Relaxed structures: MgSn2HgTe4

In MgSn2HgTe4, every Sn atom was replaced by Ge, Cd or Pb. Each began in the structure of MgSn2HgTe4, and the atoms and the lattice relaxed within its symmetry.

MgGe2HgTe4 (P2/m), unstable to distortion according to a learned potential, relaxed in r2SCAN:
{"group": "P2/m", "cell": {"a": 7.376, "b": 4.234, "c": 7.427, "beta": 110.63}, "sites": [["Ge", "1e", 0.5, 0.5, 0], ["Ge", "1g", 0.5, 0, 0.5], ["Hg", "1f", 0, 0.5, 0.5], ["Mg", "1a", 0, 0, 0], ["Te", "2m", 0.2554, 0, 0.7579], ["Te", "2n", 0.2565, 0.5, 0.24]]}

MgCd2HgTe4 (P2/m), unstable to distortion according to a learned potential, relaxed in r2SCAN:
{"group": "P2/m", "cell": {"a": 7.469, "b": 4.282, "c": 7.499, "beta": 109.89}, "sites": [["Cd", "1e", 0.5, 0.5, 0], ["Cd", "1g", 0.5, 0, 0.5], ["Hg", "1f", 0, 0.5, 0.5], ["Mg", "1a", 0, 0, 0], ["Te", "2m", 0.2336, 0, 0.7401], ["Te", "2n", 0.2641, 0.5, 0.2294]]}

MgPb2HgTe4 (P2/m), unstable to distortion according to a learned potential, relaxed in r2SCAN:
{"group": "P2/m", "cell": {"a": 7.735, "b": 4.42, "c": 7.756, "beta": 110.21}, "sites": [["Hg", "1f", 0, 0.5, 0.5], ["Mg", "1a", 0, 0, 0], ["Pb", "1e", 0.5, 0.5, 0], ["Pb", "1g", 0.5, 0, 0.5], ["Te", "2m", 0.227, 0, 0.7461], ["Te", "2n", 0.2289, 0.5, 0.233]]}

MgGe2HgTe4 (P2/m), held on the lattice of MgSn2HgTe4, relaxed in PBEsol:
{"group": "P2/m", "cell": {"a": 7.498, "b": 4.318, "c": 7.593, "beta": 110.58}, "sites": [["Ge", "1e", 0.5, 0.5, 0], ["Ge", "1g", 0.5, 0, 0.5], ["Hg", "1f", 0, 0.5, 0.5], ["Mg", "1a", 0, 0, 0], ["Te", "2m", 0.2561, 0, 0.7566], ["Te", "2n", 0.2587, 0.5, 0.2419]]}

MgGe2HgTe4 (P2/m), held on the lattice of MgSn2HgTe4, relaxed in r2SCAN:
{"group": "P2/m", "cell": {"a": 7.608, "b": 4.358, "c": 7.709, "beta": 110.8}, "sites": [["Ge", "1e", 0.5, 0.5, 0], ["Ge", "1g", 0.5, 0, 0.5], ["Hg", "1f", 0, 0.5, 0.5], ["Mg", "1a", 0, 0, 0], ["Te", "2m", 0.2554, 0, 0.757], ["Te", "2n", 0.2579, 0.5, 0.2381]]}
